Relaxed structures: TiCo

In TiCo, every Ti atom was replaced by Al, Fe, Ge or Hf. Each began in the structure of TiCo, and the atoms and the lattice relaxed within its symmetry.

GeCo (Pm-3m), spin-polarized, relaxed in PBE (VASP):
{"group": "Pm-3m", "cell": {"a": 2.93}, "sites": [["Co", "1b", 0.5, 0.5, 0.5], ["Ge", "1a", 0, 0, 0]]}
